Relaxed structures: Rb2CdO2

Films of Rb2CdO2 were cut with (001) or (010) faces. Each has the bulk's composition, and bare surfaces. The in-plane lattice was held at the bulk's, and all atoms relaxed.

Rb2CdO2 (Pbcn), relaxed in PBEsol (VASP):
{"group": "Pbcn", "cell": {"a": 10.488, "b": 6.348, "c": 6.282}, "sites": [["Cd", "4c", 0, 0.463, 0.75], ["O", "8d", 0.096, 0.309, 0.0183], ["Rb", "8d", 0.1557, 0.109, 0.3969]]}

The (001) surface of Rb2CdO2 (Pbcn), 9.4 Å film, relaxed in PBEsol (VASP):
30
Lattice="10.4874 0 0 0 6.3476 0 0 0 22.1693" pbc="T T F"
Rb 8.748 0.736 6.697
Rb 6.983 3.91 6.697
O 6.178 1.5 7.142
O 9.553 4.673 7.142
Cd 5.336 0.089 8.319
Cd 10.395 3.263 8.319
Rb 3.797 3.02 8.549
Rb 1.446 6.193 8.549
O 9.727 1.42 9.242
O 6.004 4.594 9.242
O 3.844 0.487 9.874
O 1.399 3.661 9.874
Rb 7.148 2.283 10.195
Rb 8.583 5.457 10.195
Cd 0 2.376 11.085
Cd 5.244 5.55 11.085
Rb 3.339 2.283 11.974
Rb 1.904 5.457 11.974
O 6.643 0.487 12.295
O 9.088 3.661 12.295
O 0.76 1.42 12.927
O 4.483 4.594 12.927
Rb 6.69 3.02 13.62
Rb 9.041 6.193 13.62
Cd 5.151 0.089 13.851
Cd 0.093 3.263 13.851
O 4.309 1.5 15.027
O 0.935 4.673 15.027
Rb 1.739 0.736 15.472
Rb 3.505 3.91 15.472

The (010) surface of Rb2CdO2 (Pbcn), 9.5 Å film, relaxed in r2SCAN (VASP):
30
Lattice="6.2948 0 0 0 10.6057 0 0 0 21.7174" pbc="T T F"
O 0.038 3.884 7.232
O 3.109 6.721 7.232
Rb 4.819 1.868 7.469
Rb 4.623 8.738 7.469
Cd 4.721 5.303 7.579
Rb 1.764 1.963 7.943
Cd 1.574 5.303 7.876
Rb 1.384 8.642 7.943
O 3.25 4.035 8.851
O 6.193 6.57 8.851
O 6.29 0.858 9.508
O 3.152 9.748 9.508
Rb 5.757 3.618 10.204
Rb 3.685 6.987 10.204
Cd 4.721 0 10.822
Cd 1.574 0 10.895
Rb 2.609 3.618 11.513
Rb 0.538 6.987 11.513
O 3.143 0.858 12.21
O 0.005 9.748 12.21
O 0.102 4.035 12.867
O 3.045 6.57 12.867
Rb 4.911 1.963 13.775
Cd 4.721 5.303 13.841
Rb 4.531 8.642 13.775
Cd 1.574 5.303 14.139
Rb 1.672 1.868 14.249
Rb 1.476 8.738 14.249
O 3.186 3.884 14.486
O 6.256 6.721 14.486

The (010) surface of Rb2CdO2 (Pbcn), 9.5 Å film, relaxed in PBEsol (VASP):
30
Lattice="6.2821 0 0 0 10.4874 0 0 0 21.7174" pbc="T T F"
O 0.036 3.837 7.266
O 3.105 6.65 7.266
Rb 4.792 1.855 7.512
Rb 4.631 8.632 7.512
Cd 4.712 5.244 7.606
Rb 1.743 1.941 7.941
Cd 1.571 5.244 7.921
Rb 1.398 8.547 7.941
O 3.243 3.969 8.864
O 6.18 6.518 8.864
O 6.277 0.865 9.521
O 3.146 9.623 9.521
Rb 5.722 3.568 10.225
Rb 3.702 6.92 10.225
Cd 4.712 0 10.827
Cd 1.571 0 10.89
Rb 2.58 3.568 11.492
Rb 0.561 6.92 11.492
O 3.136 0.865 12.197
O 0.005 9.623 12.197
O 0.102 3.969 12.853
O 3.039 6.518 12.853
Rb 4.884 1.941 13.776
Cd 4.712 5.244 13.796
Rb 4.539 8.547 13.776
Cd 1.571 5.244 14.111
Rb 1.651 1.855 14.205
Rb 1.49 8.632 14.205
O 3.177 3.837 14.452
O 6.246 6.65 14.452
